Monoclinic GaBrI2 from first principles

GaBrI2 was modelled from AlBrI2 (Cm) by replacing Al by Ga.

We optimised the atoms and lattice with plane-wave HSE06+D3 in VASP, keeping the symmetry. We then ran rSCAN (GPAW) on the result. For comparison we relaxed it with r2SCAN+D3(BJ) (our DFT code) and the machine-learned potential PET-OMAD-S+D3(BJ).

Computing times, on virtual CPUs of a shared AMD EPYC server
Method | k-points | One run
HSE06+D3 (VASP) | 3×2×3 | not given
r2SCAN+D3(BJ) (our DFT code) | 8×6×8 | 70 s on 1 CPU
rSCAN (GPAW) | 8×6×8 | not given
RS-DDH (our DFT code) | 4×3×4 | 51 s on 1 CPU
PET-OMAD-S+D3(BJ) | n/a | under 1 s on 1 CPU
One run is the wall time to compute the 4-atom cell from scratch, at fixed geometry with those k-points, plus any analysis of its bands, orbitals and charges, which differs between methods. One run of RS-DDH (our DFT code) leaves out the run for its permittivity. Semilocal runs correct the energies, forces and stresses of HSE06+D3 (VASP) for a coarse k-mesh, and a single run's time leaves them out.

Spin-orbit coupling is left out of the properties listed below, though the crystal holds I. The formation energy's elemental references include the Br2 molecule and the I2 molecule. HSE06+D3 (VASP): In tests on layered crystals, this functional mostly had a layer's own lattice within 1%, but put the layers 2 to 3% too far apart. The HSE06+D3 k-mesh is coarse, which can put its gap about 0.1 eV off.

The crystal is monoclinic (Cm). Its primitive cell in extended XYZ format, in Å:
4
Lattice="0 4.1003 0 -2.5729 0 5.607 7.1085 -2.0502 -0.0519" pbc="T T T"
Ga 7.098 2.05 -0.042
Br -0.309 0 5.394
I 3.122 2.05 3.524
I -0.708 2.05 1.601

Ga has 1 Br at 2.29 and 3 I at 2.48 to 2.69 Å.

Property | Method and value
Band gap (eV) | HSE06+D3 gives 2.75, r2SCAN+D3(BJ) gives 2.06, rSCAN gives 2.04
Formation energy (eV/atom) | r2SCAN+D3(BJ) gives −0.919, PET-OMAD-S+D3(BJ) gives −0.864
Volume per atom (Å³) | HSE06+D3 gives 40.72, r2SCAN+D3(BJ) gives 38.03, PET-OMAD-S+D3(BJ) gives 33.41
Bulk modulus (GPa) | PET-OMAD-S+D3(BJ) gives 14
Harmonic-mean electron mass (m_e) | r2SCAN+D3(BJ) gives 0.478
Harmonic-mean hole mass (m_e) | r2SCAN+D3(BJ) gives 1.00

In HSE06+D3 the gap is indirect. BEEF-vdW in the program VASP disagrees on the volume per atom, giving 44.37 Å³. The hybrid RS-DDH in our DFT code disagrees on the band gap, giving 3.60 eV.

At 0 K, HSE06+D3 finds no imaginary vibration at the zone centre.